Relaxed structures: NaLiNb2O6

Biaxial strain was applied to NaLiNb2O6 in the (0001) plane. Positive strain is tensile. Indices refer to the conventional cell of the ordered crystal (R3). The atoms and the rest of the lattice relaxed, so that the only stress is the imposed one.

NaLiNb2O6 (R3), +0.5% biaxial strain in the (0001) plane, relaxed in PBE (VASP):
{"group": "R3", "cell": {"a": 5.42, "c": 13.969}, "sites": [["Li", "3a", 0, 0, 0.2893], ["Na", "3a", 0, 0, 0.7628], ["Nb", "3a", 0, 0, 0.5026], ["Nb", "3a", 0, 0, 0.9991], ["O", "9b", 0.0676, 0.7327, 0.5664], ["O", "9b", 0.0957, 0.3422, 0.0635]]}

NaLiNb2O6 (R3), +1% biaxial strain in the (0001) plane, relaxed in PBE (VASP):
{"group": "R3", "cell": {"a": 5.447, "c": 13.936}, "sites": [["Li", "3a", 0, 0, 0.29], ["Na", "3a", 0, 0, 0.7621], ["Nb", "3a", 0, 0, 0.5027], ["Nb", "3a", 0, 0, 0.9992], ["O", "9b", 0.0711, 0.7365, 0.5665], ["O", "9b", 0.0973, 0.3419, 0.0634]]}

NaLiNb2O6 (R3), +1.5% biaxial strain in the (0001) plane, relaxed in PBE (VASP):
{"group": "R3", "cell": {"a": 5.474, "c": 13.905}, "sites": [["Li", "3a", 0, 0, 0.2907], ["Na", "3a", 0, 0, 0.7615], ["Nb", "3a", 0, 0, 0.5028], ["Nb", "3a", 0, 0, 0.9993], ["O", "9b", 0.0746, 0.7403, 0.5665], ["O", "9b", 0.0989, 0.3416, 0.0633]]}

NaLiNb2O6 (R3), +1.5% biaxial strain in the (0001) plane, other dimensions held, relaxed in PBE (VASP):
{"group": "R3", "cell": {"a": 5.474, "c": 14.004}, "sites": [["Li", "3a", 0, 0, 0.292], ["Na", "3a", 0, 0, 0.7622], ["Nb", "3a", 0, 0, 0.5028], ["Nb", "3a", 0, 0, 0.9993], ["O", "9b", 0.0759, 0.7416, 0.5661], ["O", "9b", 0.0998, 0.3415, 0.0629]]}
